Relaxed structures: TaNbC2

Biaxial strain was applied to TaNbC2 in the (0001) plane. Positive strain is tensile. Indices refer to the conventional cell of the ordered crystal (R-3m). On the cubic axes of the simpler crystal in which Nb and Ta aren't told apart, (0001) is of the type {111}. The atoms and the rest of the lattice relaxed, so that the only stress is the imposed one.

TaNbC2 (R-3m), -3% biaxial strain in the (0001) plane, relaxed in PBE:
{"group": "R-3m", "cell": {"a": 3.072, "c": 15.871}, "sites": [["C", "6c", 0, 0, 0.2511], ["Nb", "3b", 0, 0, 0.5], ["Ta", "3a", 0, 0, 0]]}

TaNbC2 (R-3m), -1.5% biaxial strain in the (0001) plane, relaxed in PBE:
{"group": "R-3m", "cell": {"a": 3.12, "c": 15.7}, "sites": [["C", "6c", 0, 0, 0.2512], ["Nb", "3b", 0, 0, 0.5], ["Ta", "3a", 0, 0, 0]]}

TaNbC2 (R-3m), +1.5% biaxial strain in the (0001) plane, relaxed in PBE:
{"group": "R-3m", "cell": {"a": 3.215, "c": 15.371}, "sites": [["C", "6c", 0, 0, 0.2513], ["Nb", "3b", 0, 0, 0.5], ["Ta", "3a", 0, 0, 0]]}

TaNbC2 (R-3m), +3% biaxial strain in the (0001) plane, relaxed in PBE:
{"group": "R-3m", "cell": {"a": 3.262, "c": 15.212}, "sites": [["C", "6c", 0, 0, 0.2513], ["Nb", "3b", 0, 0, 0.5], ["Ta", "3a", 0, 0, 0]]}

TaNbC2 (R-3m), +3% biaxial strain in the (0001) plane, other dimensions held, relaxed in PBE:
{"group": "R-3m", "cell": {"a": 3.262, "c": 15.534}, "sites": [["C", "6c", 0, 0, 0.2515], ["Nb", "3b", 0, 0, 0.5], ["Ta", "3a", 0, 0, 0]]}
